Sn2AsPCl2 (Pm)

Sn2AsPCl2 was modelled from SnPCl (Cm; itself made from TiS2 by substitution) by replacing 50% of the P by As in an ordered pattern.

Our DFT code relaxed the cell in r2SCAN+D3(BJ), with our DFT code's soft PAW datasets, plane waves to 500 eV, Gaussian smearing of 0.02 eV. That geometry also served for LDA (VASP). A copy was also relaxed with rVV10 (our DFT code) and the machine-learned potential MACE-MPA-0+D3(BJ).

Computing times, on virtual CPUs of a shared Intel Xeon (Granite Rapids) server
Method | k-points | One run
r2SCAN+D3(BJ) (our DFT code) | 4×6×4 | 1.9 min on 1 CPU
r2SCAN+D3(BJ) (VASP) | 4×6×4 | not given
rVV10 (our DFT code) | 4×6×4 | 66 s on 1 CPU
LDA (VASP) | 4×6×4 | not given
r2SCAN+rVV10 (our DFT code) | 4×6×4 | 53 s on 1 CPU
MACE-MPA-0+D3(BJ) | n/a | under 1 s on 1 CPU
One run is the wall time to compute the 6-atom cell from scratch, at fixed geometry with those k-points, plus any analysis of its bands, orbitals and charges, which differs between methods.

The formation energy's elemental references include orthorhombic P.

Property | Method and value
Formation energy (eV/atom) | r2SCAN+D3(BJ) gives −0.491, rVV10 gives −0.448, MACE-MPA-0+D3(BJ) gives −0.458
Bulk modulus (GPa) | rVV10 gives 26, MACE-MPA-0+D3(BJ) gives 26
Mean electronic permittivity | LDA gives 7.79
Shear modulus (GPa) | rVV10 gives 13, MACE-MPA-0+D3(BJ) gives 13

At 0 K, rVV10 finds no imaginary vibration at the zone centre.

Monoclinic, Pm (No. 6), with a = 6.387 Å, b = 4.003 Å, c = 6.923 Å, β = 90.1°
As 1b (0.748, 1/2, 0.889)
P 1a (0.772, 0, 0.389)
Cl 1a (0.303, 0, 0.056), 1b (0.304, 1/2, 0.554)
Sn 1a (0.935, 0, 0.058), 1b (0.936, 1/2, 0.553)